CdHgZn8S2Te8 (Cm)

CdHgZn8S2Te8 was modelled from HgZn4STe4 (R3m; itself made from ZnTe by substitution) by replacing 50% of the Hg by Cd in an ordered pattern.

How was it computed?
Structure relaxed by r2SCAN in the program VASP. Also run on that structure: the hybrid HSE06 (VASP).

Computing times, on virtual CPUs of a shared Intel Xeon server
Method | k-points | One run
r2SCAN (VASP) | 5×3×5 | not given
r2SCAN (GPAW) | 5×3×5 | 70 min on 8 CPUs
HSE06 (VASP) | 3×2×3 | not given
r2SCAN0 (VASP) | 3×2×3 | not given
One run is the wall time to compute the 20-atom cell from scratch, at fixed geometry with those k-points, plus any analysis of its bands, orbitals and charges, which differs between methods.

Spin-orbit coupling is left out of the properties listed below, though the crystal holds Hg and Te. The formation energy's elemental references include the S8 molecule.

Where are the atoms?
The crystal is monoclinic (Cm). Its primitive cell in fractional coordinates:
a, b, c = 4.29, 7.414, 17.759 Å; α, β, γ = 94.08°, 96.94°, 90°
S 0.6221 0.8743 0.2441
S 0.1221 0.3744 0.2443
Zn 0.9548 0.6532 0.9096
Zn 0.4549 0.1533 0.9098
Zn 0.854 0.9508 0.708
Zn 0.354 0.4483 0.7079
Zn 0.6389 0.5472 0.2778
Zn 0.1389 0.0465 0.2777
Zn 0.5559 0.8537 0.1117
Zn 0.0559 0.3538 0.1118
Te 0.9289 0.9776 0.8579
Te 0.4289 0.4775 0.8578
Te 0.8279 0.2745 0.6558
Te 0.3285 0.7743 0.6571
Te 0.7136 0.5692 0.4273
Te 0.2136 0.0699 0.4271
Te 0.5297 0.1782 0.0594
Te 0.0296 0.6781 0.0593
Cd 0.7483 0.2472 0.4965
Hg 0.2495 0.748 0.499

What is known of its stability?
At 0 K, the machine-learned potential PET-OMAD-S finds a vibration that is very soft or unstable.

What does the calculation predict?
Band gap (eV): r2SCAN gives 0.46, HSE06 gives 0.92
Formation energy (eV/atom): r2SCAN gives −0.538
Volume per atom (Å³): r2SCAN gives 27.96
Harmonic-mean electron mass (m_e): r2SCAN gives 0.112

In r2SCAN the gap is direct in this ordered cell; the valence edge is mainly Te p. r2SCAN0 typically makes a semiconductor's gap 0.7 eV too wide. The hybrid r2SCAN0 in the program VASP disagrees on the band gap, giving 1.74 eV. Local-orbital LDA in the program GPAW disagrees on the band gap, giving 0.00 eV.